Relaxed structures: Mn

Films of Mn with (111) faces were cut to different thicknesses. Each has the bulk's composition, and bare surfaces. The in-plane lattice was held at the bulk's, and all atoms relaxed.

The (111) surface of Mn (Fm-3m), 6.1 Å film, relaxed in PBE (Quantum ESPRESSO) (doubtful):
3
Lattice="2.4773 0 0 -1.2386 2.1454 0 0 0 17.0532" pbc="T T F"
Mn 0 1.43 6.575
Mn 1.239 0.715 8.527
Mn 0 0 10.478

The (111) surface of Mn (Fm-3m), 10.1 Å film, relaxed in PBE (Quantum ESPRESSO) (doubtful):
5
Lattice="2.4773 0 0 -1.2386 2.1454 0 0 0 21.1065" pbc="T T F"
Mn 0 1.43 6.579
Mn 1.239 0.715 8.488
Mn 0 0 10.553
Mn 0 1.43 12.619
Mn 1.239 0.715 14.527

The (111) surface of Mn (Fm-3m), 14.2 Å film, relaxed in PBE (Quantum ESPRESSO) (doubtful):
7
Lattice="2.4773 0 0 -1.2386 2.1454 0 0 0 25.1597" pbc="T T F"
Mn 0 1.43 6.589
Mn 1.239 0.715 8.489
Mn 0 0 10.574
Mn 0 1.43 12.58
Mn 1.239 0.715 14.586
Mn 0 0 16.671
Mn 0 1.43 18.571

The (111) surface of Mn (Fm-3m), 18.2 Å film, relaxed in PBE (Quantum ESPRESSO) (doubtful):
9
Lattice="2.4773 0 0 -1.2386 2.1454 0 0 0 29.213" pbc="T T F"
Mn 0 1.43 6.591
Mn 1.239 0.715 8.492
Mn 0 0 10.578
Mn 0 1.43 12.576
Mn 1.239 0.715 14.606
Mn 0 0 16.637
Mn 0 1.43 18.635
Mn 1.239 0.715 20.721
Mn 0 0 22.622
